Relaxed structures: Ti3Pt

One point defect at a time was put into Ti3Pt: Pt-on-Ti antisite; H interstitial. The perfect cell has 32 atoms. Its lattice was held, and the atoms relaxed.

Ti3Pt (Pm-3n), relaxed in PBE (VASP):
{"group": "Pm-3n", "cell": {"a": 5.042}, "sites": [["Pt", "2a", 0, 0, 0], ["Ti", "6c", 0, 0.5, 0.25]]}

A neutral Pt-on-Ti antisite in Ti3Pt (Pm-3n), 32-atom cell, relaxed in PBE (VASP):
{"group": "I-4m2", "cell": {"a": 10.084, "c": 10.084}, "sites": [["Pt", "2a", 0, 0, 0], ["Pt", "8i", 0, 0.2492, 0.3736], ["Pt", "8i", 0, 0.2529, 0.8714], ["Ti", "2b", 0, 0, 0.5], ["Ti", "2c", 0, 0.5, 0.25], ["Ti", "2d", 0, 0.5, 0.75], ["Ti", "4e", 0, 0, 0.249], ["Ti", "4f", 0, 0.5, 0.0009], ["Ti", "16j", 0.1251, 0.2483, 0.6243], ["Ti", "16j", 0.1252, 0.2479, 0.1237]]}

A neutral H interstitial in Ti3Pt (Pm-3n), 32-atom cell, relaxed in PBE (VASP):
33
Lattice="5.042 5.042 5.042 -5.042 5.042 -5.042 -5.042 5.042 5.042" pbc="T T T"
Ti -5.073 6.32 -2.503
Pt -7.579 7.579 -2.504
Pt -2.567 7.579 -2.504
Ti -2.549 5.055 -1.252
Ti -1.276 2.537 0.019
Pt -5.073 5.072 0
Pt -0.031 5.057 0.015
Ti -6.332 7.579 0
Ti -3.814 7.579 0
Ti -1.296 7.579 0.013
Ti -2.556 5.054 1.269
Ti -7.59 10.104 1.27
Ti -2.556 10.104 1.269
Ti -0.031 3.796 2.539
Ti -5.073 6.334 2.52
Ti -0.031 6.314 2.525
Pt -2.553 7.579 2.523
Pt 2.491 7.579 2.523
Ti -5.073 8.823 2.52
Ti -0.031 8.843 2.525
Ti -5.073 11.319 2.571
Ti -2.555 5.06 3.79
Ti 2.493 5.06 3.79
Ti -2.555 10.097 3.79
Pt -0.031 5.043 5.042
Ti -1.333 7.579 5.01
Ti 1.27 7.579 5.01
Pt 5.011 5.058 5.057
Ti -3.828 7.579 5.061
Ti -3.808 12.621 5.056
H -0.032 7.579 6.311
Ti -2.548 10.095 6.311
Ti -0.031 8.88 7.613
